Relaxed structures: Sr2CuO2I2

Sheets with different numbers of (001) layers were taken from layered Sr2CuO2I2, stacked as in the bulk. Indices refer to the conventional cell of the ordered crystal (I4/mmm). Each sheet stands free in vacuum, and its atoms and in-plane lattice relaxed.

A sheet of Sr2CuO2I2 (I4/mmm), 3 layers, relaxed in PBE+D3(BJ) (VASP):
21
Lattice="4.0351 0 0 0 4.0351 0 0 0 39.288" pbc="T T F"
I 0 0 6.486
Sr 2.018 2.018 8.232
Cu 0 0 9.896
O 2.018 0 9.895
O 0 2.018 9.895
Sr 2.018 2.018 11.555
I 0 0 13.273
I 2.018 2.018 16.269
Sr 0 0 17.985
O 2.018 0 19.644
O 0 2.018 19.644
Cu 2.018 2.018 19.644
Sr 0 0 21.303
I 2.018 2.018 23.019
I 0 0 26.015
Sr 2.018 2.018 27.733
Cu 0 0 29.392
O 2.018 0 29.393
O 0 2.018 29.393
Sr 2.018 2.018 31.056
I 0 0 32.802
